Relaxed structures: B3Al2Sb5

Biaxial strain was applied to B3Al2Sb5 in the (001) plane. Positive strain is tensile. Indices refer to the conventional cell of the ordered crystal (I-4m2). The atoms and the rest of the lattice relaxed, so that the only stress is the imposed one.

B3Al2Sb5 (I-4m2), -1% biaxial strain in the (001) plane, relaxed in PBE (VASP):
{"group": "I-4m2", "cell": {"a": 3.926, "c": 29.212}, "sites": [["Al", "4e", 0, 0, 0.1032], ["B", "2b", 0, 0, 0.5], ["B", "4e", 0, 0, 0.2936], ["Sb", "2d", 0, 0.5, 0.75], ["Sb", "4f", 0, 0.5, 0.1625], ["Sb", "4f", 0, 0.5, 0.544]]}

B3Al2Sb5 (I-4m2), -0.5% biaxial strain in the (001) plane, relaxed in PBE (VASP):
{"group": "I-4m2", "cell": {"a": 3.946, "c": 29.113}, "sites": [["Al", "4e", 0, 0, 0.3968], ["B", "2a", 0, 0, 0], ["B", "4e", 0, 0, 0.2065], ["Sb", "2c", 0, 0.5, 0.25], ["Sb", "4f", 0, 0.5, 0.044], ["Sb", "4f", 0, 0.5, 0.6625]]}

B3Al2Sb5 (I-4m2), +0.5% biaxial strain in the (001) plane, relaxed in PBE (VASP):
{"group": "I-4m2", "cell": {"a": 3.986, "c": 28.912}, "sites": [["Al", "4e", 0, 0, 0.1032], ["B", "2b", 0, 0, 0.5], ["B", "4e", 0, 0, 0.2935], ["Sb", "2d", 0, 0.5, 0.75], ["Sb", "4f", 0, 0.5, 0.1624], ["Sb", "4f", 0, 0.5, 0.5441]]}

B3Al2Sb5 (I-4m2), +1% biaxial strain in the (001) plane, relaxed in PBE (VASP):
{"group": "I-4m2", "cell": {"a": 4.005, "c": 28.811}, "sites": [["Al", "4e", 0, 0, 0.3967], ["B", "2a", 0, 0, 0], ["B", "4e", 0, 0, 0.2065], ["Sb", "2c", 0, 0.5, 0.25], ["Sb", "4f", 0, 0.5, 0.0441], ["Sb", "4f", 0, 0.5, 0.6624]]}

B3Al2Sb5 (I-4m2), +1% biaxial strain in the (001) plane, other dimensions held, relaxed in PBE (VASP):
{"group": "I-4m2", "cell": {"a": 4.005, "c": 29.013}, "sites": [["Al", "4e", 0, 0, 0.3968], ["B", "2a", 0, 0, 0], ["B", "4e", 0, 0, 0.2065], ["Sb", "2c", 0, 0.5, 0.25], ["Sb", "4f", 0, 0.5, 0.0441], ["Sb", "4f", 0, 0.5, 0.6624]]}
